Trigonal Nb3VC2N2 from first principles

This crystal was modelled from Hf3VC2N2 (R3m; itself made from HfN by substitution) by replacing Hf by Nb.

VASP relaxed the cell in r2SCAN, with PBE PAW potentials (C, N, V_sv, Nb_sv), a 520 eV cutoff, Gaussian smearing of 0.1 eV. A copy was also relaxed with PBEsol (Quantum ESPRESSO) and the machine-learned potential PET-OMAD-S.

Computing times, on virtual CPUs of a shared Intel Xeon server
Method | k-points | One run
r2SCAN (VASP) | 14×14×14 | not given
PBEsol (Quantum ESPRESSO) | 14×14×14 | 3 min on 8 CPUs
LAK (VASP) | 14×14×14 | not given
PET-OMAD-S | n/a | under 1 s on 1 CPU
One run is the wall time to compute the 8-atom cell from scratch, at fixed geometry with those k-points, plus any analysis of its bands, orbitals and charges, which differs between methods.

A machine-learned potential finds that this structure, once disturbed, distorts and gains at least 12 meV per atom. The formation energy's elemental references include diamond-cubic C. The density of states is a broadened average over interpolated bands, and can be 20% or more from the value at the Fermi level itself.

The crystal is trigonal (R3m). Its primitive cell in POSCAR format:
Nb3VC2N2
1.0
3.0971 0 0
-1.5486 -2.6822 0
0 1.7881 -10.0973
C N V Nb
2 2 1 3
Direct
0.3757 0.7513 0.127
0.1297 0.2593 0.389
0.873 0.746 0.6191
0.6228 0.2456 0.8684
0.4987 0.9973 0.496
0.9999 0.9997 0.9996
0.7527 0.5054 0.2581
0.2476 0.4953 0.7429

Method | Formation energy (eV/atom) | Volume per atom (Å³) | Bulk modulus (GPa) | Density of states at E_F (states/eV per atom)
r2SCAN | −0.892 | 10.48 | n/a | 0.50
PBEsol | −0.879 | 10.23 | n/a | 0.49
PET-OMAD-S | −0.870 | 10.28 | 288 | n/a

It has no band gap in r2SCAN, and the states at the Fermi level are mainly Nb d and V d.

At 0 K, PET-OMAD-S finds it unstable, with imaginary vibration in a supercell of 32 atoms (down to 195i cm⁻¹).